Relaxed structures: InGa3P3Sb

One point defect at a time was put into InGa3P3Sb: In-on-P antisite (next to 4 Ga); Ga vacancy (next to 4 P); Ga-on-In antisite. The perfect cell has 32 atoms. Its lattice was held, and the atoms relaxed.

A neutral In-on-P antisite (next to 4 Ga) in InGa3P3Sb (Pm), 32-atom cell, relaxed in r2SCAN:
32
Lattice="4.671 0 6.6278 -7.0297 8.1203 0.0164 -7.0297 -8.1203 0.0164" pbc="T T T"
Ga -3.596 -2.015 0.126
Ga -3.596 2.015 0.126
Ga -10.442 -2.192 0.262
Ga -10.442 2.192 0.262
P -8.31 -6.079 0.685
P -8.31 6.079 0.685
P -4.692 -4.005 0.832
P -8.119 -2.081 0.758
In -11.74 0 0.76
P -8.119 2.081 0.758
P -4.692 4.005 0.832
P -4.713 0 0.853
Ga -4.553 -4.035 3.208
In -1.331 -2.017 3.203
In -1.331 2.017 3.203
Ga -4.553 4.035 3.208
In -8.279 -2.062 3.286
Ga -4.586 0 3.254
In -8.279 2.062 3.286
Ga -11.498 0 3.507
Sb -5.807 -6.067 4.15
P -2.433 -4.053 4.211
P -2.444 0 4.219
P -2.433 4.053 4.211
Sb -5.807 6.067 4.15
Sb -5.758 -2.042 4.276
P -9.372 0 4.25
Sb -5.758 2.042 4.276
Ga -2.365 -4.092 6.626
Ga -2.383 0 6.638
Ga 4.491 0 6.621
Ga -2.365 4.092 6.626

A neutral In-on-P antisite (next to 4 Ga) in InGa3P3Sb (Pm), 32-atom cell, relaxed in PBEsol:
32
Lattice="4.6564 0 6.6148 -7.005 8.0858 0.0145 -7.005 -8.0858 0.0145" pbc="T T T"
Ga -3.592 -2.003 0.124
Ga -3.592 2.003 0.124
Ga -10.405 -2.185 0.274
Ga -10.405 2.185 0.274
P -8.285 -6.052 0.678
In -11.709 0 0.748
P -8.285 6.052 0.678
P -4.684 -3.987 0.828
P -8.088 -2.071 0.759
P -8.088 2.071 0.759
P -4.684 3.987 0.828
P -4.703 0 0.851
Ga -4.538 -4.018 3.196
In -1.322 -2.007 3.191
Ga -4.57 0 3.244
In -1.322 2.007 3.191
Ga -4.538 4.018 3.196
In -8.241 -2.056 3.279
In -8.241 2.056 3.279
Ga -11.442 0 3.461
Sb -5.781 -6.046 4.141
Sb -5.781 6.046 4.141
P -2.423 -4.034 4.201
P -9.324 0 4.24
P -2.432 0 4.209
P -2.423 4.034 4.201
Sb -5.733 -2.033 4.281
Sb -5.733 2.033 4.281
Ga -2.355 -4.077 6.609
Ga -2.373 0 6.624
Ga 4.464 0 6.602
Ga -2.355 4.077 6.609

A neutral Ga vacancy (next to 4 P) in InGa3P3Sb (Pm), 32-atom cell, relaxed in r2SCAN:
31
Lattice="4.671 0 6.6278 -7.0297 8.1203 0.0164 -7.0297 -8.1203 0.0164" pbc="T T T"
Ga -14.05 0 0.042
Ga -7.123 -4.013 0.067
Ga -7.123 4.013 0.067
Ga -10.507 -2.092 0.202
Ga -3.455 -1.974 0.187
Ga -3.455 1.974 0.187
Ga -10.507 2.092 0.202
P -8.209 -2 0.683
P -8.209 2 0.683
P -8.15 -6.101 0.768
P -4.7 -4.006 0.824
P -11.681 0 0.848
P -4.606 0 0.834
P -4.7 4.006 0.824
P -8.15 6.101 0.768
Ga -4.402 0 3.14
Ga -4.558 -4.025 3.188
In -8.376 -2.058 3.17
Ga -11.584 0 3.223
In -8.376 2.058 3.17
Ga -4.558 4.025 3.188
In -1.38 -1.931 3.287
In -1.38 1.931 3.287
Sb -5.809 -6.069 4.214
P -2.449 -4.036 4.243
Sb -5.813 -1.971 4.2
P -9.452 0 4.235
Sb -5.813 1.971 4.2
P -2.449 4.036 4.243
Sb -5.809 6.069 4.214
P -2.485 0 4.46

A neutral Ga vacancy (next to 4 P) in InGa3P3Sb (Pm), 32-atom cell, relaxed in PBEsol:
31
Lattice="4.6564 0 6.6148 -7.005 8.0858 0.0145 -7.005 -8.0858 0.0145" pbc="T T T"
Ga -14.001 0 0.038
Ga -7.103 -3.984 0.07
Ga -7.103 3.984 0.07
Ga -10.464 -2.085 0.212
Ga -3.445 -1.955 0.198
Ga -3.445 1.955 0.198
Ga -10.464 2.085 0.212
P -8.151 -1.932 0.646
P -8.151 1.932 0.646
P -8.121 -6.072 0.773
P -4.686 -3.988 0.812
P -11.64 0 0.837
P -4.644 0 0.815
P -4.686 3.988 0.812
P -8.121 6.072 0.773
In -8.35 -2.051 3.135
Ga -4.343 0 3.115
In -8.35 2.051 3.135
Ga -4.541 -3.997 3.174
Ga -11.545 0 3.207
Ga -4.541 3.997 3.174
In -1.384 -1.906 3.287
In -1.384 1.906 3.287
Sb -5.792 -6.038 4.213
P -2.434 -4.022 4.234
Sb -5.793 -1.944 4.193
P -9.412 0 4.22
Sb -5.793 1.944 4.193
P -2.434 4.022 4.234
Sb -5.792 6.038 4.213
P -2.478 0 4.523

A neutral Ga-on-In antisite in InGa3P3Sb (Pm), 32-atom cell, relaxed in r2SCAN:
32
Lattice="4.671 0 6.6278 -7.0297 8.1203 0.0164 -7.0297 -8.1203 0.0164" pbc="T T T"
Ga -10.532 -2.037 0.145
Ga -3.502 -2.023 0.128
Ga -7.063 0.007 0.061
Ga -3.509 2.03 0.129
Ga -7.063 4.053 0.061
Ga -10.531 2.03 0.152
P -8.194 -2.055 0.748
P -8.194 6.115 0.748
P -8.202 -6.09 0.753
P -4.666 -4.06 0.836
P -11.696 0 0.852
P -4.676 0.003 0.854
P -8.222 2.03 0.89
P -4.676 4.058 0.854
Ga -4.527 -4.085 3.219
Ga -11.557 0.025 3.235
Ga -4.608 0.015 3.243
Ga -4.608 4.045 3.243
In -8.336 -2.037 3.295
In -1.307 -2.023 3.278
Ga -8.333 2.03 3.294
In -1.32 2.03 3.279
Sb -5.789 -6.09 4.184
P -2.366 -4.161 4.165
Sb -5.769 -2.062 4.185
P -9.396 0.101 4.181
Sb -5.9 2.03 4.17
Sb -5.769 6.122 4.185
P -2.478 0.006 4.258
P -2.478 4.054 4.258
Ga -2.36 -8.096 6.612
Ga -2.36 -4.084 6.612

A neutral Ga-on-In antisite in InGa3P3Sb (Pm), 32-atom cell, relaxed in PBEsol:
32
Lattice="4.6564 0 6.6148 -7.005 8.0858 0.0145 -7.005 -8.0858 0.0145" pbc="T T T"
Ga -3.489 -2.015 0.139
Ga -7.038 0.008 0.061
Ga -3.496 2.021 0.139
Ga -7.038 4.035 0.061
Ga -10.494 -2.028 0.153
Ga -10.493 2.021 0.158
P -8.172 -6.064 0.749
P -8.164 -2.046 0.744
P -8.164 6.088 0.744
P -4.654 -4.043 0.829
P -11.659 0 0.843
P -4.664 0.002 0.848
P -4.664 4.041 0.848
P -8.191 2.021 0.883
Ga -4.503 -4.068 3.2
Ga -11.508 0.026 3.215
Ga -4.584 0.016 3.225
Ga -4.584 4.027 3.225
In -8.307 -2.03 3.279
In -1.302 -2.013 3.265
Ga -8.304 2.021 3.276
In -1.315 2.021 3.265
Sb -5.773 -6.064 4.182
P -2.356 -4.142 4.156
Sb -5.751 -2.054 4.183
P -2.468 0.007 4.249
P -9.361 0.099 4.171
Sb -5.882 2.021 4.167
P -2.468 4.036 4.249
Sb -5.751 6.097 4.183
Ga -2.351 -8.063 6.599
Ga -2.351 -4.066 6.599
